Crystal record: PdRuIrNiSi8 (P2/m)

This crystal was built from Ru2CoNiSi8 (P2/m; itself made from CoSi2 by substitution) by replacing Co by Ir, then replacing 50% of the Ru by Pd in an ordered pattern.

r2SCAN: meta-GGA DFT (VASP), gave the structure
PBEsol: plane-wave DFT (VASP), relaxed for itself
PET-OMat-S: machine-learned potential, relaxed for itself

Computing times, on virtual CPUs of a shared Intel Xeon server
Method | k-points | One run
r2SCAN (VASP) | 5×8×5 | not given
r2SCAN (GPAW) | 5×8×5 | 6.2 min on 8 CPUs
PBEsol (VASP) | 5×8×5 | not given
LAK (VASP) | 5×8×5 | not given
PET-OMat-S | n/a | under 1 s on 1 CPU
One run is the wall time to compute the 12-atom cell from scratch, at fixed geometry with those k-points, plus any analysis of its bands, orbitals and charges, which differs between methods.

The properties listed below are for a state with no moment on Ni. The density of states is a broadened average over interpolated bands, and can be 20% or more from the value at the Fermi level itself.

The crystal is monoclinic (P2/m). Its primitive cell in POSCAR format:
PdRuIrNiSi8
1.0
0 2.4096 6.5784
-3.9122 0 0
0 -6.9115 -0.0985
Si Ir Ni Pd Ru
8 1 1 1 1
Direct
0.3718 0.5 0.6155
0.1163 0.5 0.8806
0.3582 0 0.1262
0.1275 0 0.3675
0.8725 0 0.6325
0.6418 0 0.8738
0.8837 0.5 0.1194
0.6282 0.5 0.3845
0 0.5 0.5
0 0 0
0.5 0.5 0
0.5 0 0.5

Method | Formation energy (eV/atom) | Volume per atom (Å³) | Bulk modulus (GPa) | Density of states within 0.4 eV of E_F (states/eV per atom)
r2SCAN | −0.348 | 14.75 | n/a | 0.26
PBEsol | −0.431 | 14.70 | n/a | 0.28
PET-OMat-S | −0.352 | 15.09 | 152 | n/a

It has no band gap in r2SCAN.

At 0 K, PET-OMat-S finds no imaginary vibration in a supercell of 48 atoms. Its r2SCAN energy of mixing from Ru2IrNiSi8 and Pd2IrNiSi8 in the P2/m structure is −16 meV/atom.